Relaxed structures: CaPtPdGa2

One point defect at a time was put into CaPtPdGa2: Ca vacancy; Pd vacancy. The perfect cell has 25 atoms. Its lattice was held, and the atoms relaxed.

CaPtPdGa2 (I-4m2), relaxed in PBEsol (our DFT code):
{"group": "I-4m2", "cell": {"a": 4.123, "c": 10.697}, "sites": [["Ca", "2a", 0, 0, 0], ["Ga", "4e", 0, 0, 0.3818], ["Pd", "2d", 0, 0.5, 0.75], ["Pt", "2c", 0, 0.5, 0.25]]}

CaPtPdGa2 (I-4m2), relaxed in SCAN+rVV10 (VASP):
{"group": "I-4m2", "cell": {"a": 4.14, "c": 10.548}, "sites": [["Ca", "2a", 0, 0, 0], ["Ga", "4e", 0, 0, 0.3794], ["Pd", "2d", 0, 0.5, 0.75], ["Pt", "2c", 0, 0.5, 0.25]]}

A neutral Ca vacancy in CaPtPdGa2 (I-4m2), 25-atom cell, relaxed in r2SCAN (our DFT code):
{"group": "I-4", "cell": {"a": 9.365, "c": 10.613}, "sites": [["Ca", "8g", 0.0975, 0.3019, 0.4991], ["Ga", "4e", 0, 0, 0.3804], ["Ga", "8g", 0.094, 0.2918, 0.8801], ["Ga", "8g", 0.0966, 0.2916, 0.122], ["Pd", "2d", 0, 0.5, 0.75], ["Pd", "8g", 0.1015, 0.7994, 0.2549], ["Pt", "2c", 0, 0.5, 0.25], ["Pt", "8g", 0.1017, 0.7973, 0.7423]]}

A neutral Ca vacancy in CaPtPdGa2 (I-4m2), 25-atom cell, relaxed in PBEsol (our DFT code):
{"group": "I-4", "cell": {"a": 9.22, "c": 10.697}, "sites": [["Ca", "8g", 0.0965, 0.3019, 0.4993], ["Ga", "4e", 0, 0, 0.3828], ["Ga", "8g", 0.0934, 0.2901, 0.8822], ["Ga", "8g", 0.0953, 0.2901, 0.1193], ["Pd", "2d", 0, 0.5, 0.75], ["Pd", "8g", 0.1017, 0.7988, 0.2562], ["Pt", "2c", 0, 0.5, 0.25], ["Pt", "8g", 0.102, 0.7973, 0.7419]]}

A neutral Ca vacancy in CaPtPdGa2 (I-4m2), 25-atom cell, relaxed in SCAN+rVV10 (VASP):
{"group": "I-4", "cell": {"a": 9.257, "c": 10.548}, "sites": [["Ca", "8g", 0.0981, 0.3021, 0.4988], ["Ga", "4e", 0, 0, 0.3811], ["Ga", "8g", 0.0936, 0.2921, 0.8806], ["Ga", "8g", 0.0962, 0.2916, 0.1223], ["Pd", "2d", 0, 0.5, 0.75], ["Pd", "8g", 0.102, 0.8, 0.2549], ["Pt", "2c", 0, 0.5, 0.25], ["Pt", "8g", 0.1016, 0.7974, 0.742]]}

A neutral Pd vacancy in CaPtPdGa2 (I-4m2), 25-atom cell, relaxed in r2SCAN (our DFT code):
{"group": "I-4", "cell": {"a": 9.365, "c": 10.613}, "sites": [["Ca", "2d", 0, 0.5, 0.75], ["Ca", "8g", 0.1049, 0.7955, 0.251], ["Ga", "4f", 0, 0.5, 0.1288], ["Ga", "8g", 0.0905, 0.8251, 0.6045], ["Ga", "8g", 0.0931, 0.8048, 0.8623], ["Pd", "8g", 0.1049, 0.296, 0.0009], ["Pt", "2a", 0, 0, 0], ["Pt", "8g", 0.104, 0.3109, 0.5061]]}

A neutral Pd vacancy in CaPtPdGa2 (I-4m2), 25-atom cell, relaxed in PBEsol (our DFT code):
{"group": "I-4", "cell": {"a": 9.22, "c": 10.697}, "sites": [["Ca", "2d", 0, 0.5, 0.75], ["Ca", "8g", 0.107, 0.7942, 0.248], ["Ga", "4f", 0, 0.5, 0.131], ["Ga", "8g", 0.0875, 0.8332, 0.6048], ["Ga", "8g", 0.0932, 0.8056, 0.8598], ["Pd", "8g", 0.1066, 0.2965, 0.9995], ["Pt", "2a", 0, 0, 0], ["Pt", "8g", 0.1036, 0.3125, 0.507]]}

A neutral Pd vacancy in CaPtPdGa2 (I-4m2), 25-atom cell, relaxed in SCAN+rVV10 (VASP):
{"group": "I-4", "cell": {"a": 9.257, "c": 10.548}, "sites": [["Ca", "2d", 0, 0.5, 0.75], ["Ca", "8g", 0.1056, 0.7951, 0.2496], ["Ga", "4f", 0, 0.5, 0.1287], ["Ga", "8g", 0.0895, 0.827, 0.6039], ["Ga", "8g", 0.0944, 0.8055, 0.8627], ["Pd", "8g", 0.1046, 0.2965, 0.9997], ["Pt", "2a", 0, 0, 0], ["Pt", "8g", 0.104, 0.3106, 0.506]]}
